BaSrPtGa (R3m)

This crystal was derived from BaSrPtGe (R3m) by replacing Ge by Ga.

Our DFT code relaxed the cell in r2SCAN, with our DFT code's soft PAW datasets, plane waves to 500 eV, Gaussian smearing of 0.1 eV. A copy was also relaxed with the hybrid HSE06 (our DFT code).

Computing times, on virtual CPUs of a shared AMD EPYC server
Method | k-points | One run
r2SCAN (our DFT code) | 9×9×9 | 78 s on 1 CPU
SCAN (VASP) | 9×9×9 | not given
OFR2 (VASP) | 9×9×9 | not given
HSE06 (our DFT code) | 7×7×7 | 52 s on 6 CPUs
One run is the wall time to compute the 4-atom cell from scratch, at fixed geometry with those k-points, plus any analysis of its bands, orbitals and charges, which differs between methods.

The plasma energy is the unscreened one, from the bands' slopes on the Fermi surface, which was sampled on a fine grid of its own, and not on the k-mesh. It is not the plasmon's energy, which is shifted by transitions between bands. Among metals that have been measured, Drude fits to optical data mostly come within 10% of such values for simple and noble metals. They are up to about 40% lower for transition metals and their compounds, and lower still for strongly correlated ones. The mean over directions is a root mean square, and can be far from the value in any one direction: here the values in the basal plane and along c differ by a factor of up to 1.5. Spin-orbit coupling can matter with Pt: in tests on metals with 5d elements, it lowered the plasma energy by 5% typically and 17% at most. The resistivity is only the part that phonons cause in a perfect, ordered crystal, by the Boltzmann equation with harmonic phonons and no thermal expansion. In tests, half of 74 compounds measured 1.1 to 2 times r2SCAN's value, or 1.2 to 2.1 times PBEsol's, in part from their defects. A quarter measured more, carbides often several times as much, and a few about a third less than was computed. Spin-orbit coupling is left out, and can matter with Pt: in tests with Ta, W, Re, Ir and Pt, leaving it out put the resistivity 4 to 36% low. With a mean free path under about 3 nm a real metal's resistivity begins to saturate. That is left out, and may be why PBEsol puts titanium's and vanadium's about 25% high. Vanadium's is 60% high in r2SCAN, which makes its coupling too strong. The mean over directions is the inverse of the mean conductivity, and is near a polycrystal's value. HSE06 tends to make a metal's bands too wide and its moments too large, so a GGA is often nearer to measurement.

Method | Formation energy (eV/atom) | Volume per atom (Å³) | Resistivity from phonons at 300 K (mean over directions), in μΩ cm | Drude plasma energy (mean over directions), in eV
r2SCAN | −0.724 | 36.56 | 63.9 | 3.31
HSE06 | −0.712 | 36.88 | n/a | n/a

It has no band gap in r2SCAN. It has none in HSE06 either. Local-orbital LDA in the program SIESTA disagrees on the volume per atom, giving 32.13 Å³.

At 0 K, r2SCAN finds no imaginary vibration in a supercell of 256 atoms.

The crystal is trigonal (R3m). Its primitive cell in POSCAR format:
BaSrPtGa
1.0
-4.4762 0 0
2.2381 -3.8765 0
2.2381 1.2922 8.4284
Ga Sr Ba Pt
1 1 1 1
Direct
0.1632 0.5816 0.7448
0.676 0.838 0.514
0.9996 0.9998 0.9994
0.4978 0.2489 0.7467